Relaxed structures: InAl5N6

The amount of C in InAl5N6 was varied, by putting it in place of one N atom (site 2 of 6) in cells of 36 and 12 atoms. In each cell the atoms and the lattice relaxed.

InAl5N6 (P3m1), relaxed in LDA (CP2K):
{"group": "P3m1", "cell": {"a": 3.145, "c": 15.35}, "sites": [["Al", "1a", 0, 0, 0.5065], ["Al", "1a", 0, 0, 0.826], ["Al", "1c", "2/3", "1/3", 0.347], ["Al", "1c", "2/3", "1/3", 0.6663], ["Al", "1c", "2/3", "1/3", 0.9859], ["In", "1a", 0, 0, 0.164], ["N", "1a", 0, 0, 0.0224], ["N", "1a", 0, 0, 0.3843], ["N", "1a", 0, 0, 0.7039], ["N", "1c", "2/3", "1/3", 0.226], ["N", "1c", "2/3", "1/3", 0.5441], ["N", "1c", "2/3", "1/3", 0.8635]]}

C substituting for N (site 2 of 6) in InAl5N6 (P3m1), 5.56% C, spin-polarized, relaxed in PBEsol (VASP):
{"group": "P31m", "cell": {"a": 5.518, "c": 15.461}, "sites": [["Al", "1a", 0, 0, 0.0138], ["Al", "1a", 0, 0, 0.3305], ["Al", "1a", 0, 0, 0.6519], ["Al", "2b", "1/3", "2/3", 0.0143], ["Al", "2b", "1/3", "2/3", 0.3349], ["Al", "2b", "1/3", "2/3", 0.6511], ["Al", "3c", 0, 0.6593, 0.1748], ["Al", "3c", 0, 0.6682, 0.4925], ["C", "1a", 0, 0, 0.1403], ["In", "3c", 0, 0.6659, 0.8355], ["N", "1a", 0, 0, 0.4553], ["N", "1a", 0, 0, 0.7742], ["N", "2b", "1/3", "2/3", 0.1365], ["N", "2b", "1/3", "2/3", 0.4578], ["N", "2b", "1/3", "2/3", 0.7734], ["N", "3c", 0, 0.6622, 0.2989], ["N", "3c", 0, 0.6651, 0.9752], ["N", "3c", 0, 0.6674, 0.6158]]}

C substituting for N (site 2 of 6) in InAl5N6 (P3m1), 16.7% C, spin-polarized, relaxed in PBEsol (VASP):
12
Lattice="-3.1767 0 0 1.5883 -2.7511 0 0 0 15.8364" pbc="T T T"
N 0 0 0.512
In 0 0 2.657
N -1.588 -0.917 3.634
Al -1.588 -0.917 5.515
N 0 0 6.086
Al 0 0 7.983
N -1.588 -0.917 8.558
Al -1.588 -0.917 10.455
N 0 0 11.026
Al 0 0 12.927
C -1.588 -0.917 13.739
Al -1.588 -0.917 15.726

C substituting for N (site 2 of 6) in InAl5N6 (P3m1), 16.7% C, spin-polarized, relaxed in LDA (CP2K):
12
Lattice="-3.1462 0 0 1.5731 -2.7247 0 0 0 15.7176" pbc="T T T"
N 0 0 0.496
In 0 0 2.626
N -1.573 -0.908 3.617
Al -1.573 -0.908 5.483
N 0 0 6.051
Al 0 0 7.929
N -1.573 -0.908 8.5
Al -1.573 -0.908 10.379
N 0 0 10.947
Al 0 0 12.83
C -1.573 -0.908 13.629
Al -1.573 -0.908 15.591
